Crystal record: Sn7C3Ge4 (R3m)

This crystal was modelled from Si7C3Ge4 (R3m; itself made from SiGe by substitution) by replacing Si by Sn.

Structure relaxed by PBE in the program VASP. Relaxed separately: the machine-learned potential PET-MAD-S 1.6.

Computing times, on virtual CPUs of a shared server
Method | k-points | One run
PBE (VASP) | 8×8×8 | 4.6 min on 16 CPUs
revTPSS (VASP) | 8×8×8 | 51 min on 16 CPUs
PET-MAD-S 1.6 | n/a | under 1 s on 1 CPU
One run is the wall time to compute the 14-atom cell from scratch, at fixed geometry with those k-points, plus any analysis of its bands, orbitals and charges, which differs between methods.

The density of states is a broadened average over interpolated bands, and can be 20% or more from the value at the Fermi level itself. The formation energy's elemental references include diamond-cubic C.

The crystal is trigonal (R3m). Its primitive cell in extended XYZ format, in Å:
14
Lattice="-2.0205 -3.4996 0 4.0409 0 0 0 2.333 23.557" pbc="T T T"
C 0 0 22.696
C 2.02 1.167 19.857
C 0 0 1.983
Sn 2.02 -1.167 23.323
Sn 0 0 20.489
Sn 2.02 1.167 17.652
Sn 2.02 -1.167 13.89
Sn 0 0 10.127
Sn 0 -2.333 6.364
Sn 2.02 -1.167 2.578
Ge 2.02 -1.167 16.529
Ge 0 0 12.782
Ge 0 -2.333 9.025
Ge 2.02 -1.167 5.271

At 0 K, PET-MAD-S 1.6 finds no imaginary vibration in a supercell of 56 atoms. In PBE it is unstable against its elements.

Method | Formation energy (eV/atom) | Volume per atom (Å³) | Bulk modulus (GPa) | Density of states within 0.4 eV of E_F (states/eV per atom)
PBE | 0.571 | 23.80 | n/a | 0.14
PET-MAD-S 1.6 | 0.551 | 22.87 | 67 | n/a

It has no band gap in PBE.